Relaxed structures: Ge11Si

In Ge11Si, one Ge atom in 22 (site 3 of 11) was replaced by Al, In or Sb. All runs used one cell of 24 atoms, in which the atoms and the lattice relaxed.

Al substituting for Ge (site 3 of 11) in Ge11Si (P1), 1 in 22, relaxed in PBEsol (GPAW):
24
Lattice="-2.2964 -4.0118 6.517 2.2999 -4.0125 -6.5162 10.4306 -2.0107 0.0313" pbc="T T T"
Ge 8.095 -6.003 -3.259
Ge 4.636 -4.014 -3.263
Ge 1.185 -6.02 -3.247
Ge 1.155 -2.005 -3.248
Ge 3.485 -6.017 -2.388
Ge 10.414 -6.029 -2.422
Ge 6.927 -4.012 -2.418
Ge 3.471 -2.009 -2.406
Ge 6.93 -8.026 0.049
Si 3.497 -6.035 0.031
Ge 0.033 -4.009 0.013
Al 6.97 -4.014 0.049
Si 3.47 -1.992 0.021
Ge 0.002 -0.007 0.003
Ge 2.324 -8.016 0.781
Ge 9.269 -8.028 0.839
Ge 5.76 -6.012 0.801
Ge 2.368 -4.024 0.798
Ge 9.285 -4.023 0.848
Ge 5.744 -2.015 0.795
Ge 5.797 -6.038 3.256
Ge 2.341 -4.013 3.275
Ge 8.111 -6.017 4.091
Ge 4.658 -4.016 4.096

In substituting for Ge (site 3 of 11) in Ge11Si (P1), 1 in 22, relaxed in PBEsol (GPAW):
24
Lattice="-2.3058 -4.0297 6.5446 2.3098 -4.0301 -6.5435 10.4823 -2.0202 0.0343" pbc="T T T"
Ge 8.136 -6.04 -3.265
Ge 4.633 -4.031 -3.298
Ge 1.159 -2.014 -3.264
Ge 1.203 -6.048 -3.235
Ge 6.945 -4.029 -2.512
Ge 10.471 -6.053 -2.429
Ge 3.512 -6.046 -2.384
Ge 3.486 -2.015 -2.418
Ge 10.487 -10.073 0.028
Ge 6.969 -8.062 0.043
Si 3.513 -6.069 0.036
Ge 0.056 -4.046 0.01
Si 3.459 -1.991 0.016
In 7.026 -4.029 0.06
Ge 9.313 -8.063 0.85
Ge 2.316 -8.041 0.771
Ge 5.754 -6.105 0.835
Ge 2.394 -4.049 0.804
Ge 5.721 -1.958 0.822
Ge 9.436 -4.047 0.894
Ge 5.829 -6.054 3.28
Ge 2.347 -4.03 3.287
Ge 8.155 -6.049 4.108
Ge 4.671 -4.034 4.113

Sb substituting for Ge (site 3 of 11) in Ge11Si (P1), 1 in 22, relaxed in PBEsol (GPAW):
24
Lattice="-2.3525 -4.0719 6.6032 2.3532 -4.0733 -6.6038 10.4911 -2.0372 -0.0344" pbc="T T T"
Ge 1.188 -6.109 -3.252
Ge 8.173 -6.13 -3.313
Ge 4.625 -4.074 -3.327
Ge 1.187 -2.036 -3.287
Ge 6.993 -4.073 -2.643
Ge 10.514 -6.101 -2.521
Ge 3.517 -2.031 -2.452
Ge 3.526 -6.115 -2.441
Ge 0.01 -8.115 -0.022
Ge 7.011 -8.145 -0.037
Si 3.465 -6.118 -0.014
Ge 0.031 -4.103 -0.017
Sb 6.989 -4.073 -0.009
Si 3.448 -2.03 -0.022
Ge 2.35 -8.141 0.786
Ge 9.34 -8.143 0.811
Ge 5.722 -6.23 0.833
Ge 2.378 -4.079 0.8
Ge 5.713 -1.915 0.829
Ge 9.501 -4.076 0.853
Ge 5.82 -6.088 3.292
Ge 2.3 -4.073 3.29
Ge 8.158 -6.117 4.079
Ge 4.629 -4.072 4.095
